Relaxed structures: BiVC2

In a sheet of BiVC2, a fraction x of the Bi atoms was replaced by P. Every composition used one cell of 12 atoms with 3 of these sites, and the atoms and the in-plane lattice relaxed.

A sheet of BiVC2, relaxed in PBEsol (GPAW):
12
Lattice="5.0008 2.8872 0 -5.0008 2.8872 0 0 0 16.4774" pbc="T T F"
Bi -1.667 0.962 6.523
Bi 1.667 0.962 6.523
Bi 0 3.85 6.523
C 0 0 7.705
C -1.667 2.887 7.705
C 1.667 2.887 7.705
V 0 0 9.633
V -1.667 2.887 9.633
V 1.667 2.887 9.633
C -3.334 1.925 9.948
C 0 1.925 9.948
C 3.334 1.925 9.948

A sheet of Bi2PV3C6, relaxed in PBEsol (GPAW):
12
Lattice="4.8388 2.7937 0 -4.8388 2.7937 0 0 0 16.3577" pbc="T T F"
Bi -1.613 0.931 6.381
Bi 0 3.725 6.381
P 1.613 0.931 6.831
C 0.168 0.097 7.57
C 1.613 2.599 7.57
C -1.781 2.891 7.57
V 0.001 0.001 9.53
V -1.614 2.794 9.53
V 1.613 2.792 9.53
C -0.004 1.865 9.925
C 3.23 1.865 9.925
C 1.613 4.651 9.925

A sheet of BiP2V3C6, relaxed in PBEsol (GPAW):
12
Lattice="4.6627 2.692 0 -4.6627 2.692 0 0 0 16.267" pbc="T T F"
Bi -1.554 0.897 6.176
P 1.554 0.897 6.713
P 0 3.589 6.713
C -4.493 2.594 7.438
C 1.385 2.594 7.438
C -1.554 2.888 7.438
V -4.654 2.687 9.436
V -1.554 2.702 9.436
V 1.546 2.687 9.436
C -3.099 1.789 9.945
C -0.01 1.789 9.945
C 3.108 1.806 9.945

A sheet of PVC2, relaxed in PBEsol (GPAW):
12
Lattice="4.5051 2.601 0 -4.5051 2.601 0 0 0 16.1764" pbc="T T F"
P -1.502 0.867 6.525
P 1.502 0.867 6.525
P 0 3.468 6.525
C 0 0 7.308
C -1.502 2.601 7.308
C 1.502 2.601 7.308
V 0 0 9.341
V -1.502 2.601 9.341
V 1.502 2.601 9.341
C -3.003 1.734 9.975
C 0 1.734 9.975
C 3.003 1.734 9.975
